Relaxed structures: MgH2

The crystal structure of MgH2 was changed from rutile to Pca21, fluorite, Pbcn or Pnma. The composition was held, and the atoms and the lattice relaxed within each structure's symmetry.

MgH2 (Pbcn), started as Pca21, relaxed in r2SCAN (VASP):
{"group": "Pbcn", "cell": {"a": 4.462, "b": 5.388, "c": 4.892}, "sites": [["H", "8d", 0.2282, 0.3903, 0.5803], ["Mg", "4c", 0, 0.3342, 0.25]]}

MgH2 (Fm-3m), unstable to distortion according to a learned potential, relaxed in LDA (GPAW):
{"group": "Fm-3m", "cell": {"a": 4.671}, "sites": [["H", "8c", 0.25, 0.25, 0.25], ["Mg", "4a", 0, 0, 0]]}
